Relaxed structures: WMoSe2Te2

Shear strain was applied to WMoSe2Te2 between [100] and [010]. The strain is the decrease of the right angle between them, in hundredths of a radian. Indices refer to the conventional cell of the ordered crystal (Pm). Only the atoms relaxed in the strained cells.

WMoSe2Te2 (Pm), +1.8% shear strain between [100] and [010], relaxed in PBE+D3(BJ) (VASP):
12
Lattice="6.1232 0.0552 -0.0009 -0.0303 -3.3754 0 0.0259 0.0002 -12.9091" pbc="T T T"
Mo 0.872 -3.358 -12.9
Mo 4.733 -1.639 -12.716
Se 2.343 -1.672 -11.544
Se 5.401 0.041 -10.968
Te 2.853 0.002 -8.49
Te 5.948 -1.649 -7.937
W 2.191 -1.677 -6.477
W 4.458 0.035 -6.285
Se 0.719 -3.362 -5.101
Se 3.819 -1.645 -4.512
Te 0.201 -1.663 -1.979
Te 3.199 -3.331 -1.459

WMoSe2Te2 (Pm), +3.6% shear strain between [100] and [010], relaxed in PBE+D3(BJ) (VASP):
12
Lattice="6.1232 0.1104 -0.0009 -0.0607 -3.3754 0 0.0259 0.0004 -12.9091" pbc="T T T"
Mo 0.84 -3.34 -12.9
Mo 4.716 -1.59 -12.716
Se 2.325 -1.657 -11.543
Se 5.4 0.082 -10.968
Te 2.856 0.003 -8.49
Te 5.936 -1.611 -7.938
W 2.177 -1.667 -6.477
W 4.462 0.069 -6.284
Se 0.691 -3.35 -5.1
Se 3.805 -1.603 -4.512
Te 0.183 -1.637 -1.98
Te 3.166 -3.287 -1.46

WMoSe2Te2 (Pm), +5.4% shear strain between [100] and [010], relaxed in PBE+D3(BJ) (VASP):
12
Lattice="6.1232 0.1655 -0.0009 -0.091 -3.3754 0 0.0259 0.0006 -12.9091" pbc="T T T"
Mo 0.804 -3.322 -12.901
Mo 4.695 -1.54 -12.715
Se 2.305 -1.641 -11.542
Se 5.396 0.124 -10.968
Te 2.861 0.005 -8.489
Te 5.926 -1.573 -7.94
W 2.166 -1.657 -6.477
W 4.469 0.102 -6.284
Se 0.666 -3.338 -5.099
Se 3.793 -1.561 -4.513
Te 0.163 -1.611 -1.98
Te 3.131 -3.242 -1.462
